Relaxed structures: TiFe2Al

The amount of Cd in TiFe2Al was varied, by putting it in place of one Al atom in cells of 32 and 16 atoms. In each cell the atoms and the lattice relaxed.

Cd substituting for Al in TiFe2Al (P4/mmm), 12.5% Cd, spin-polarized, relaxed in PBEsol:
{"group": "I4/mmm", "cell": {"a": 8.108, "c": 11.782}, "sites": [["Al", "2a", 0, 0, 0], ["Al", "4c", 0, 0.5, 0], ["Al", "4d", 0, 0.5, 0.25], ["Al", "4e", 0, 0, 0.2466], ["Cd", "2b", 0, 0, 0.5], ["Fe", "16n", 0, 0.2513, 0.1246], ["Fe", "16n", 0, 0.2535, 0.3713], ["Ti", "8f", 0.25, 0.25, 0.25], ["Ti", "8h", 0.2483, 0.2483, 0]]}

Cd substituting for Al in TiFe2Al (P4/mmm), 25% Cd, spin-polarized, relaxed in PBEsol:
{"group": "I4/mmm", "cell": {"a": 8.13, "c": 5.95}, "sites": [["Al", "2a", 0, 0, 0], ["Al", "4c", 0, 0.5, 0], ["Cd", "2b", 0, 0, 0.5], ["Fe", "16n", 0, 0.2547, 0.2424], ["Ti", "8h", 0.2497, 0.2497, 0]]}

Cd substituting for Al in TiFe2Al (P4/mmm), 25% Cd, spin-polarized, relaxed in r2SCAN (doubtful):
{"group": "I4/mmm", "cell": {"a": 8.364, "c": 6.235}, "sites": [["Al", "2a", 0, 0, 0], ["Al", "4c", 0, 0.5, 0], ["Cd", "2b", 0, 0, 0.5], ["Fe", "16n", 0, 0.2551, 0.2418], ["Ti", "8h", 0.25, 0.25, 0]]}
